HfNb2Au (P4/mmm)

This crystal was modelled from HfZr2Pd (P4/mmm) by replacing Pd by Au, then replacing Zr by Nb.

Our DFT code relaxed the cell in r2SCAN, with our DFT code's soft PAW datasets, plane waves to 500 eV, Gaussian smearing of 0.1 eV. A copy was also relaxed with the hybrid HSE06 (our DFT code) and PBEsol (our DFT code).

Computing times, on virtual CPUs of a shared Intel Xeon server
Method | k-points | One run
r2SCAN (our DFT code) | 11×11×4 | 84 s on 1 CPU
PBEsol (our DFT code) | 11×11×4 | 59 s on 1 CPU
MS-B86bl (VASP) | 11×11×4 | not given
r2SCAN+SOC (our DFT code) | 11×11×4 | 3.2 min on 1 CPU
HSE06 (our DFT code) | 9×9×3 | 2.3 min on 2 CPUs
HISS (our DFT code) | 9×9×3 | 91 s on 2 CPUs
PBEsol+DMFT (w2dynamics) | 16×16×6 | not given
One run is the wall time to compute the 4-atom cell from scratch, at fixed geometry with those k-points, plus any analysis of its bands, orbitals and charges, which differs between methods. DMFT's k-points and times are for primitive cells, which can have fewer atoms, and one run covers its bands and all the iterations of its loop.

The Fermi velocity is from interpolated bands, which at times puts it 10 to 20% too low. HSE06 tends to make a metal's bands too wide and its moments too large, so a GGA is often nearer to measurement. The density of states is a broadened average over interpolated bands, and can be 20% or more from the value at the Fermi level itself.

{"space_group": "P4/mmm (No. 123)", "abc_angstrom": [2.891, 2.891, 8.971], "angles": [90, 90, 90], "sites": [["Nb", "2h", 0.5, 0.5, 0.2628], ["Au", "1b", 0, 0, 0.5], ["Hf", "1a", 0, 0, 0]]}

Property | Method and value
Formation energy (eV/atom) | r2SCAN gives −0.047, HSE06 gives −0.010, PBEsol gives −0.042
Volume per atom (Å³) | r2SCAN gives 18.74, HSE06 gives 18.66, PBEsol gives 18.23
Bulk modulus (GPa) | HSE06 gives 161
Density of states at E_F (states/eV per atom) | r2SCAN gives 0.74, HSE06 gives 0.63, PBEsol gives 0.82
Highest phonon at Γ (cm⁻¹) | r2SCAN gives 173, PBEsol gives 175
Mean Fermi velocity (10⁵ m/s) | r2SCAN gives 3.2, HSE06 gives 3.6, PBEsol gives 3.0

It has no band gap in r2SCAN, and the states at the Fermi level are mainly Nb d. It has none in HSE06 or HISS either. With 15×15×6 k-points in place of 11×11×4, r2SCAN gives a mean Fermi velocity of 3.5 × 10⁵ m/s. Dynamical mean-field theory (PBEsol+DMFT in w2dynamics; U = 3 eV and J = 0.48 eV on Nb d) describes the paramagnet at 600 K. Such results depend on U and J. The paramagnet is a Fermi liquid. It has a mass enhancement of 1.1 and no large unscreened d moment.

At 0 K, r2SCAN finds no imaginary vibration at the zone centre, though the machine-learned potential PET-OMat-S finds almost no stiffness against one strain.